Relaxed structures: Th2Ga

In Th2Ga, one Ga atom in 8 was replaced by Si or Zn. All runs used one cell of 24 atoms, in which the atoms and the lattice relaxed.

Th2Ga (I4/mcm), relaxed in r2SCAN+D4:
{"group": "I4/mcm", "cell": {"a": 7.52, "c": 5.818}, "sites": [["Ga", "4a", 0, 0, 0.25], ["Th", "8h", 0.1584, 0.3416, 0.5]]}

Si substituting for Ga in Th2Ga (I4/mcm), 1 in 8, relaxed in r2SCAN:
{"group": "I422", "cell": {"a": 10.624, "c": 11.778}, "sites": [["Ga", "2a", 0, 0, 0], ["Ga", "4c", 0, 0.5, 0], ["Ga", "4d", 0, 0.5, 0.25], ["Ga", "4e", 0, 0, 0.2474], ["Si", "2b", 0, 0, 0.5], ["Th", "16k", 0.0896, 0.2478, 0.6242], ["Th", "16k", 0.0924, 0.2506, 0.1249]]}

Si substituting for Ga in Th2Ga (I4/mcm), 1 in 8, relaxed in PBEsol:
{"group": "I422", "cell": {"a": 10.481, "c": 11.553}, "sites": [["Ga", "2a", 0, 0, 0], ["Ga", "4c", 0, 0.5, 0], ["Ga", "4d", 0, 0.5, 0.25], ["Ga", "4e", 0, 0, 0.2483], ["Si", "2b", 0, 0, 0.5], ["Th", "16k", 0.0892, 0.2477, 0.624], ["Th", "16k", 0.0922, 0.2503, 0.1251]]}

Si substituting for Ga in Th2Ga (I4/mcm), 1 in 8, relaxed in r2SCAN+D4:
{"group": "I422", "cell": {"a": 10.586, "c": 11.724}, "sites": [["Ga", "2a", 0, 0, 0], ["Ga", "4c", 0, 0.5, 0], ["Ga", "4d", 0, 0.5, 0.25], ["Ga", "4e", 0, 0, 0.2476], ["Si", "2b", 0, 0, 0.5], ["Th", "16k", 0.0896, 0.2478, 0.6242], ["Th", "16k", 0.0924, 0.2505, 0.1249]]}

Zn substituting for Ga in Th2Ga (I4/mcm), 1 in 8, relaxed in r2SCAN:
{"group": "I422", "cell": {"a": 10.716, "c": 11.552}, "sites": [["Ga", "2a", 0, 0, 0], ["Ga", "4c", 0, 0.5, 0], ["Ga", "4d", 0, 0.5, 0.25], ["Ga", "4e", 0, 0, 0.2518], ["Th", "16k", 0.091, 0.2498, 0.1252], ["Th", "16k", 0.0921, 0.2506, 0.6252], ["Zn", "2b", 0, 0, 0.5]]}

Zn substituting for Ga in Th2Ga (I4/mcm), 1 in 8, relaxed in PBEsol:
{"group": "I422", "cell": {"a": 10.551, "c": 11.379}, "sites": [["Ga", "2a", 0, 0, 0], ["Ga", "4c", 0, 0.5, 0], ["Ga", "4d", 0, 0.5, 0.25], ["Ga", "4e", 0, 0, 0.2519], ["Th", "16k", 0.0907, 0.2499, 0.1251], ["Th", "16k", 0.0918, 0.2505, 0.6252], ["Zn", "2b", 0, 0, 0.5]]}

Zn substituting for Ga in Th2Ga (I4/mcm), 1 in 8, relaxed in r2SCAN+D4:
{"group": "I422", "cell": {"a": 10.68, "c": 11.489}, "sites": [["Ga", "2a", 0, 0, 0], ["Ga", "4c", 0, 0.5, 0], ["Ga", "4d", 0, 0.5, 0.25], ["Ga", "4e", 0, 0, 0.2519], ["Th", "16k", 0.091, 0.2498, 0.1251], ["Th", "16k", 0.0921, 0.2506, 0.6251], ["Zn", "2b", 0, 0, 0.5]]}
